Relaxed structures: LaY2LuO6

One point defect at a time was put into LaY2LuO6: O vacancy (next to 2 La and 2 Y); Y vacancy (4-fold site). The perfect cell has 30 atoms. Its lattice was held, and the atoms relaxed.

A neutral O vacancy (next to 2 La and 2 Y) in LaY2LuO6 (Pm), 30-atom cell, relaxed in PBEsol:
29
Lattice="5.8075 3.662 0.0359 0.04 3.662 6.4645 5.8075 -7.324 0.0359" pbc="T T T"
Y 4.327 -3.671 0.996
O 2.096 0.006 1.02
Y 4.314 0.007 1.005
Y 10.174 -3.657 1.06
O 7.893 -0.011 1.057
O 9.684 -1.851 2.232
O 3.935 -1.837 2.198
La 1.378 1.826 2.224
O 3.869 1.859 2.188
La 7.175 -1.825 2.256
La 7.176 1.83 2.256
O 5.851 0.013 3.43
O 5.868 -3.678 3.471
O 5.86 3.666 3.461
Lu 4.351 -1.832 4.371
O 7.954 -1.832 4.408
Lu 10.156 -1.834 4.407
O 2.15 1.833 4.371
Lu 4.352 1.835 4.357
O 7.966 1.829 4.407
O 3.785 0.006 5.372
Y 7.268 0.002 5.408
Y 1.45 3.66 5.377
O 3.778 3.659 5.376
Y 7.254 3.66 5.412
O 9.563 -0.003 5.46
O 5.789 -1.8 6.365
O 5.798 1.838 6.372
O 5.785 5.456 6.368

A neutral Y vacancy (4-fold site) in LaY2LuO6 (Pm), 30-atom cell, spin-polarized, relaxed in PBEsol:
29
Lattice="5.8075 3.662 0.0359 0.04 3.662 6.4645 5.8075 -7.324 0.0359" pbc="T T T"
Y 4.378 -3.664 0.896
Y 4.366 -0.131 0.941
O 7.922 -0.139 0.993
O 6.744 -3.693 1.053
O 2.093 0.078 1.106
O 3.957 -1.907 2.107
La 7.13 1.771 2.124
La 0.784 1.652 2.217
La 7.516 -1.949 2.32
O 4.796 1.37 2.394
O 9.908 -1.613 2.478
O 6.072 -0.316 3.43
O 5.861 3.62 3.636
O 5.783 -3.592 3.77
O 2.18 1.946 4.092
Lu 4.384 -1.845 4.302
O 7.978 1.843 4.282
Lu 4.343 2.021 4.355
O 7.977 -1.74 4.554
Lu 10.176 -1.619 4.687
O 3.854 0.089 5.254
Y 7.353 3.727 5.309
Y 7.239 0.131 5.386
Y 1.416 3.655 5.435
O 3.679 3.773 5.392
O 9.478 0.173 5.643
O 5.718 2.035 6.136
O 5.683 -1.902 6.215
O 6.01 5.381 6.198
